Trigonal Sn4Cu3Au from first principles

This crystal was derived from SnCu (P63/mmc) by replacing 25% of the Cu by Au in an ordered pattern. Its cell repeats the parent's along one axis only, so it is a superlattice, whose gap and energy can be far from those of a well-mixed alloy.

We optimised the atoms and lattice with plane-wave PBE in VASP, keeping the symmetry. For comparison we relaxed it with the machine-learned potential PET-MAD-S 1.6.

Computing times, on virtual CPUs of a shared server
Method | k-points | One run
PBE (VASP) | 9×9×4 | 4.7 min on 1 CPU
r2SCAN (VASP) | 9×9×4 | 9.7 min on 2 CPUs
PET-MAD-S 1.6 | n/a | under 1 s on 1 CPU
One run is the wall time to compute the 8-atom cell from scratch, at fixed geometry with those k-points, plus any analysis of its bands, orbitals and charges, which differs between methods.

The density of states is a broadened average over interpolated bands, and can be 20% or more from the value at the Fermi level itself.

The crystal is trigonal (P-3m1). Its primitive cell in extended XYZ format, in Å:
8
Lattice="4.2551 0 0 -2.1276 3.685 0 0 0 10.4118" pbc="T T T"
Au 0 0 0
Cu 0 0 5.206
Cu 0 0 2.7
Cu 0 0 7.712
Sn 0 2.457 1.477
Sn 0 2.457 6.455
Sn 2.128 1.228 3.956
Sn 2.128 1.228 8.935

Property | PBE | PET-MAD-S 1.6
Formation energy (eV/atom) | −0.074 | −0.023
Volume per atom (Å³) | 20.41 | 19.71
Bulk modulus (GPa) | n/a | 83
Density of states within 0.4 eV of E_F (states/eV per atom) | 0.36 | n/a

It has no band gap in PBE.

At 0 K, PET-MAD-S 1.6 finds no imaginary vibration in a supercell of 32 atoms.